Sb2Se3S (Cm)

This crystal was modelled from SbSe2 (C2/m) by replacing 25% of the Se by S in an ordered pattern.

Structure relaxed by HSE06+D3 in the program VASP. Also run on that structure: TM (VASP). Relaxed separately: r2SCAN+D3(BJ) (our DFT code) and the machine-learned potential PET-OMat-S+D3(BJ).

Computing times, on virtual CPUs of a shared AMD EPYC server
Method | k-points | One run
HSE06+D3 (VASP) | 3×3×3 | not given
r2SCAN+D3(BJ) (our DFT code) | 7×7×7 | 4.1 min on 2 CPUs
TM (VASP) | 7×7×7 | not given
r2SCAN+D4 (our DFT code) | 7×7×7 | 2.4 min on 6 CPUs
DSH (our DFT code) | 4×4×4 | 2.2 min on 4 CPUs
PET-OMat-S+D3(BJ) | n/a | under 1 s on 1 CPU
One run is the wall time to compute the 12-atom cell from scratch, at fixed geometry with those k-points, plus any analysis of its bands, orbitals and charges, which differs between methods. One run of DSH (our DFT code) leaves out the run for its permittivity. Semilocal runs correct the energies, forces and stresses of HSE06+D3 (VASP) for a coarse k-mesh, and a single run's time leaves them out.

Spin-orbit coupling is left out of the properties listed below, though the crystal holds Sb. The formation energy's elemental references include the S8 molecule. HSE06+D3 (VASP): In tests on layered crystals, this functional mostly had a layer's own lattice within 1%, but put the layers 2 to 3% too far apart. TM is Tao and Mo's meta-GGA, which comes from an expansion of the density matrix. TM typically makes a semiconductor's gap 1.0 eV too narrow. The HSE06+D3 k-mesh is coarse, which can put its gap about 0.1 eV off.

The crystal is monoclinic (Cm). Its primitive cell in fractional coordinates:
a, b, c = 4.009, 8.27, 10.266 Å; α, β, γ = 81.75°, 101.26°, 104.03°
S 0.8258 0.5125 0.1391
S 0.2919 0.9474 0.6364
Se 0.1605 0.4739 0.847
Se 0.7084 0.0694 0.3475
Se 0.5956 0.6266 0.5646
Se 0.4174 0.3889 0.4459
Se 0.5318 0.1224 0.9413
Se 0.4658 0.8608 0.0707
Sb 0.8795 0.1805 0.5785
Sb 0.1242 0.8244 0.4241
Sb 0.811 0.693 0.929
Sb 0.1882 0.3002 0.0761

Band gap (eV): HSE06+D3 gives 1.47, r2SCAN+D3(BJ) gives 1.05, TM gives 0.94
Formation energy (eV/atom): r2SCAN+D3(BJ) gives −0.267, PET-OMat-S+D3(BJ) gives −0.244
Volume per atom (Å³): HSE06+D3 gives 26.85, r2SCAN+D3(BJ) gives 26.62, PET-OMat-S+D3(BJ) gives 25.34
Bulk modulus (GPa): PET-OMat-S+D3(BJ) gives 31
Harmonic-mean hole mass (m_e): r2SCAN+D3(BJ) gives 0.31

At 0 K, PET-OMat-S+D3(BJ) finds no imaginary vibration in a supercell of 24 atoms.